ZrRhCuSi2 (I-4m2)

The starting structure is a calculated one from the Open Quantum Materials Database.

Our DFT code relaxed the cell in r2SCAN, with our DFT code's soft PAW datasets, plane waves to 500 eV, Gaussian smearing of 0.1 eV. That geometry also served for the hybrid HSE06 (our DFT code). A copy was also relaxed with PBEsol (our DFT code) and the machine-learned potential PET-MAD-S 1.6.

Computing times, on virtual CPUs of a shared AMD EPYC server
Method | k-points | One run
r2SCAN (our DFT code) | 9×9×9 | 47 s on 1 CPU
r2SCAN (VASP) | 9×9×9 | not given
PBEsol (our DFT code) | 9×9×9 | 32 s on 1 CPU
r2SCAN+SOC (our DFT code) | 9×9×9 | 94 s on 1 CPU
HISS (our DFT code) | 9×9×9 | 81 s on 6 CPUs
HSE06 (our DFT code) | 9×9×9 | 74 s on 6 CPUs
PET-MAD-S 1.6 | n/a | under 1 s on 1 CPU
PBEsol+DMFT (w2dynamics) | 10×10×10 | not given
One run is the wall time to compute the 5-atom cell from scratch, at fixed geometry with those k-points, plus any analysis of its bands, orbitals and charges, which differs between methods. DMFT's k-points and times are for primitive cells, which can have fewer atoms, and one run covers its bands and all the iterations of its loop.

HSE06 tends to make a metal's bands too wide and its moments too large, so a GGA is often nearer to measurement. The density of states is a broadened average over interpolated bands, and can be 20% or more from the value at the Fermi level itself.

The crystal is tetragonal (I-4m2). Its primitive cell in extended XYZ format, in Å:
5
Lattice="0 -3.7743 0 -3.7743 0 0 1.8872 -1.8872 -5.166" pbc="T T T"
Si -1.887 -1.887 -1.153
Si 0 -3.774 -4.013
Cu -1.887 -3.774 -2.583
Zr 0 0 0
Rh 0 -1.887 -2.583

Formation energy (eV/atom): r2SCAN gives −0.786, PBEsol gives −0.806, PET-MAD-S 1.6 gives −0.788
Volume per atom (Å³): r2SCAN gives 14.72, PBEsol gives 14.50, PET-MAD-S 1.6 gives 14.69
Bulk modulus (GPa): PBEsol gives 182, PET-MAD-S 1.6 gives 172
Density of states at E_F (states/eV per atom): r2SCAN gives 0.47, HSE06 gives 0.35, PBEsol gives 0.49
Shear modulus (GPa): PBEsol gives 76, PET-MAD-S 1.6 gives 68
Debye temperature from elasticity (K): PBEsol gives 445, PET-MAD-S 1.6 gives 421
Highest phonon at Γ (cm⁻¹): PBEsol gives 518, PET-MAD-S 1.6 gives 512

It has no band gap in r2SCAN, and the states at the Fermi level are mainly Zr d and Rh d. It has none in HISS or HSE06 either. Dynamical mean-field theory (PBEsol+DMFT in w2dynamics; U = 4.5 eV and J = 0.67 eV on Rh d) describes the paramagnet at 600 K. Such results depend on U and J. The paramagnet is a Fermi liquid. It has a mass enhancement of 1.0 and no large unscreened d moment.

At 0 K, PBEsol finds no imaginary vibration at the zone centre.